Relaxed structures: WMoN2

Shear strain was applied to WMoN2 between [11-20] and [0001]. The strain is the decrease of the right angle between them, in hundredths of a radian. Only the atoms relaxed in the strained cells.

WMoN2 (P-6m2), unstable to distortion according to a learned potential, relaxed in PBE (VASP):
{"group": "P-6m2", "cell": {"a": 2.859, "c": 11.487}, "sites": [["Mo", "2g", 0, 0, 0.3767], ["N", "1c", "1/3", "2/3", 0], ["N", "1d", "1/3", "2/3", 0.5], ["N", "2i", "2/3", "1/3", 0.2498], ["W", "2g", 0, 0, 0.1266]]}

WMoN2 (P-6m2), +1.8% shear strain between [11-20] and [0001], relaxed in PBE (VASP):
{"group": "C2", "cell": {"a": 2.86, "b": 4.953, "c": 11.488, "beta": 91.03}, "sites": [["Mo", "4c", 0.0002, 0, 0.6233], ["N", "2a", 0, 0.3332, 0], ["N", "2b", 0, 0.3332, 0.5], ["N", "4c", 0.0006, 0.6668, 0.2498], ["W", "4c", 0.0001, 0, 0.8734]]}

WMoN2 (P-6m2), +3.6% shear strain between [11-20] and [0001], relaxed in PBE (VASP):
{"group": "C2", "cell": {"a": 2.86, "b": 4.953, "c": 11.489, "beta": 92.06}, "sites": [["Mo", "4c", 0.0004, 0, 0.6233], ["N", "2a", 0, 0.3328, 0], ["N", "2b", 0, 0.3329, 0.5], ["N", "4c", 0.0012, 0.6671, 0.2498], ["W", "4c", 0.0002, 0, 0.8734]]}

WMoN2 (P-6m2), +5.4% shear strain between [11-20] and [0001], relaxed in PBE (VASP):
{"group": "C2", "cell": {"a": 2.86, "b": 4.953, "c": 11.491, "beta": 93.09}, "sites": [["Mo", "4c", 0.0008, 0.9999, 0.6232], ["N", "2a", 0, 0.3322, 0], ["N", "2b", 0, 0.3324, 0.5], ["N", "4c", 0.0017, 0.6677, 0.2497], ["W", "4c", 0.0005, 0.0001, 0.8734]]}
